Relaxed structures: Ni3Se4

In Ni3Se4, every Ni atom was replaced by Mn or Fe. Each began in the structure of Ni3Se4, and the atoms and the lattice relaxed within its symmetry.

Ni3Se4 (Fd-3m), relaxed in optPBE-vdW (VASP):
{"group": "Fd-3m", "origin": 2, "cell": {"a": 10.082}, "sites": [["Ni", "8b", 0.125, 0.125, 0.625], ["Ni", "16c", 0, 0, 0], ["Se", "32e", 0.0085, 0.0085, 0.2415]]}

Mn3Se4 (Fd-3m), spin-polarized, not the ground state, relaxed in PBEsol (our DFT code):
{"group": "Fd-3m", "origin": 2, "cell": {"a": 10.229}, "sites": [["Mn", "8b", 0.125, 0.125, 0.625], ["Mn", "16c", 0, 0, 0], ["Se", "32e", 0.0108, 0.0108, 0.2392]]}

Mn3Se4 (Fd-3m), spin-polarized, not the ground state, relaxed in optPBE-vdW (VASP):
{"group": "Fd-3m", "origin": 2, "cell": {"a": 10.827}, "sites": [["Mn", "8b", 0.125, 0.125, 0.625], ["Mn", "16c", 0, 0, 0], ["Se", "32e", 0.0084, 0.0084, 0.2416]]}

Mn3Se4 (Fd-3m), spin-polarized, not the ground state, relaxed in HSE06 (our DFT code):
{"group": "Fd-3m", "origin": 2, "cell": {"a": 10.872}, "sites": [["Mn", "8b", 0.125, 0.125, 0.625], ["Mn", "16c", 0, 0, 0], ["Se", "32e", 0.0092, 0.0092, 0.2408]]}

Fe3Se4 (Fd-3m), spin-polarized, not the ground state, unstable to distortion according to a learned potential, relaxed in r2SCAN (our DFT code) (doubtful: two programs disagree under PBEsol):
{"group": "Fd-3m", "origin": 2, "cell": {"a": 10.429}, "sites": [["Fe", "8a", 0.125, 0.125, 0.125], ["Fe", "16d", 0, 0, 0.5], ["Se", "32e", 0.0076, 0.0076, 0.7424]]}

Fe3Se4 (Fd-3m), spin-polarized, not the ground state, unstable to distortion according to a learned potential, relaxed in optPBE-vdW (VASP) (doubtful):
{"group": "Fd-3m", "origin": 2, "cell": {"a": 10.15}, "sites": [["Fe", "8b", 0.125, 0.125, 0.625], ["Fe", "16c", 0, 0, 0], ["Se", "32e", 0.0094, 0.0094, 0.2406]]}

Fe3Se4 (Fd-3m), spin-polarized, not the ground state, unstable to distortion according to a learned potential, relaxed in HSE06 (our DFT code):
{"group": "Fd-3m", "origin": 2, "cell": {"a": 10.661}, "sites": [["Fe", "8b", 0.125, 0.125, 0.625], ["Fe", "16c", 0, 0, 0], ["Se", "32e", 0.0061, 0.0061, 0.2439]]}

Mn3Se4 (Fd-3m), held on the lattice of Ni3Se4, spin-polarized, relaxed in r2SCAN (our DFT code):
{"group": "Fd-3m", "origin": 2, "cell": {"a": 9.924}, "sites": [["Mn", "8a", 0.125, 0.125, 0.125], ["Mn", "16d", 0, 0, 0.5], ["Se", "32e", 0.0072, 0.0072, 0.7428]]}

Mn3Se4 (Fd-3m), held on the lattice of Ni3Se4, spin-polarized, relaxed in PBEsol (our DFT code):
{"group": "Fd-3m", "origin": 2, "cell": {"a": 9.834}, "sites": [["Mn", "8b", 0.125, 0.125, 0.625], ["Mn", "16c", 0, 0, 0], ["Se", "32e", 0.0087, 0.0087, 0.2413]]}

Mn3Se4 (Fd-3m), held on the lattice of Ni3Se4, spin-polarized, relaxed in optPBE-vdW (VASP):
{"group": "Fd-3m", "origin": 2, "cell": {"a": 10.082}, "sites": [["Mn", "8b", 0.125, 0.125, 0.625], ["Mn", "16c", 0, 0, 0], ["Se", "32e", 0.0094, 0.0094, 0.2406]]}

Mn3Se4 (Fd-3m), held on the lattice of Ni3Se4, spin-polarized, relaxed in HSE06 (our DFT code):
{"group": "Fd-3m", "origin": 2, "cell": {"a": 9.871}, "sites": [["Mn", "8b", 0.125, 0.125, 0.625], ["Mn", "16c", 0, 0, 0], ["Se", "32e", 0.0112, 0.0112, 0.2388]]}
